Relaxed structures: LaTaO4

In LaTaO4, every La atom was replaced by Sc, Y or Lu. Each began in the structure of LaTaO4, and the atoms and the lattice relaxed within its symmetry.

YTaO4 (P21/c), relaxed in PBE (VASP):
{"group": "P2_1/c", "cell": {"a": 7.61, "b": 5.348, "c": 7.601, "beta": 98.59}, "sites": [["O", "4e", 0.0653, 0.0967, 0.6928], ["O", "4e", 0.1707, 0.6279, 0.5629], ["O", "4e", 0.3222, 0.0079, 0.3818], ["O", "4e", 0.39, 0.5175, 0.3266], ["Ta", "4e", 0.1645, 0.7315, 0.3139], ["Y", "4e", 0.3528, 0.2207, 0.1127]]}

YTaO4 (P21/c), held on the lattice of LaTaO4, relaxed in PBE (VASP):
{"group": "P2_1/c", "cell": {"a": 7.765, "b": 5.59, "c": 7.862, "beta": 101.1}, "sites": [["O", "4e", 0.0609, 0.5834, 0.2102], ["O", "4e", 0.1797, 0.1273, 0.0586], ["O", "4e", 0.2983, 0.5356, 0.8917], ["O", "4e", 0.3953, 0.0715, 0.8066], ["Ta", "4e", 0.1694, 0.2407, 0.8273], ["Y", "4e", 0.3328, 0.7417, 0.6422]]}
